Relaxed structures: GeO2

The amount of Ag in GeO2 was varied, by putting it in place of one Ge atom in cells of 24 and 12 atoms. In each cell the atoms and the lattice relaxed.

Ag substituting for Ge in GeO2 (P42/mnm), 12.5% Ag, spin-polarized, relaxed in PBE (VASP):
{"group": "Immm", "cell": {"a": 6.41, "b": 6.492, "c": 11.706}, "sites": [["Ag", "2d", 0, 0.5, 0], ["Ge", "2b", 0, 0.5, 0.5], ["Ge", "4i", 0, 0, 0.1261], ["Ge", "4i", 0, 0, 0.3746], ["Ge", "4j", 0, 0.5, 0.2536], ["O", "4g", 0, 0.1772, 0], ["O", "4h", 0, 0.1896, 0.5], ["O", "8l", 0, 0.1912, 0.2498], ["O", "8m", 0.1907, 0.5, 0.3758], ["O", "8m", 0.1974, 0.5, 0.1342]]}

Ag substituting for Ge in GeO2 (P42/mnm), 25% Ag, relaxed in PBE (VASP):
{"group": "Immm", "cell": {"a": 5.927, "b": 6.439, "c": 6.6}, "sites": [["Ag", "2c", 0, 0, 0.5], ["Ge", "2d", 0, 0.5, 0], ["Ge", "4e", 0.2471, 0.5, 0.5], ["O", "4i", 0, 0, 0.1777], ["O", "4j", 0, 0.5, 0.3127], ["O", "8n", 0.2346, 0.304, 0]]}
